Relaxed structures: Nb6C5N

In Nb6C5N, every N atom was replaced by P, S or As. Each began in the structure of Nb6C5N, and the atoms and the lattice relaxed within its symmetry.

Nb6C5P (P-31m), relaxed in PBEsol (GPAW):
{"group": "P-31m", "cell": {"a": 5.485, "c": 5.405}, "sites": [["C", "1b", 0, 0, 0.5], ["C", "2c", "1/3", "2/3", 0], ["C", "2d", "1/3", "2/3", 0.5], ["Nb", "6k", 0, 0.3552, 0.263], ["P", "1a", 0, 0, 0]]}

Nb6C5S (P-31m), relaxed in PBEsol (GPAW):
{"group": "P-31m", "cell": {"a": 5.41, "c": 5.521}, "sites": [["C", "1b", 0, 0, 0.5], ["C", "2c", "1/3", "2/3", 0], ["C", "2d", "1/3", "2/3", 0.5], ["Nb", "6k", 0, 0.3516, 0.266], ["S", "1a", 0, 0, 0]]}

Nb6C5As (P-31m), relaxed in PBEsol (GPAW):
{"group": "P-31m", "cell": {"a": 5.527, "c": 5.449}, "sites": [["As", "1a", 0, 0, 0], ["C", "1b", 0, 0, 0.5], ["C", "2c", "1/3", "2/3", 0], ["C", "2d", "1/3", "2/3", 0.5], ["Nb", "6k", 0, 0.363, 0.2656]]}
